MgAsSe (P213)

This crystal was derived from NiAsSe (P213) by replacing Ni by Mg.

The geometry is from PBE (VASP, 500 eV cutoff) under symmetry constraints. Values from the machine-learned potential MACE-MPA-0 follow a separate relaxation.

Computing times, on virtual CPUs of a shared server
Method | k-points | One run
PBE (VASP) | 6×6×6 | 2.1 min on 1 CPU
MACE-MPA-0 | n/a | under 1 s on 1 CPU
One run is the wall time to compute the 12-atom cell from scratch, at fixed geometry with those k-points, plus any analysis of its bands, orbitals and charges, which differs between methods.

The density of states is a broadened average over interpolated bands, and can be 20% or more from the value at the Fermi level itself.

The crystal is cubic (P213). Its primitive cell in extended XYZ format, in Å:
12
Lattice="6.5531 0 0 0 6.5531 0 0 0 6.5531" pbc="T T T"
Mg 3.266 3.266 3.266
Mg 0.011 3.287 6.542
Mg 6.542 0.011 3.287
Mg 3.287 6.542 0.011
As 0.648 0.648 0.648
As 2.628 5.905 3.925
As 3.925 2.628 5.905
As 5.905 3.925 2.628
Se 5.825 5.825 5.825
Se 4.005 0.728 2.548
Se 2.548 4.005 0.728
Se 0.728 2.548 4.005

Property | PBE | MACE-MPA-0
Formation energy (eV/atom) | −0.386 | −0.473
Volume per atom (Å³) | 23.45 | 23.34
Bulk modulus (GPa) | n/a | 45
Density of states within 0.4 eV of E_F (states/eV per atom) | 0.75 | n/a

It has no band gap in PBE, and the states at the Fermi level are mainly As p and Se p.

At 0 K, MACE-MPA-0 finds no imaginary vibration at the zone centre.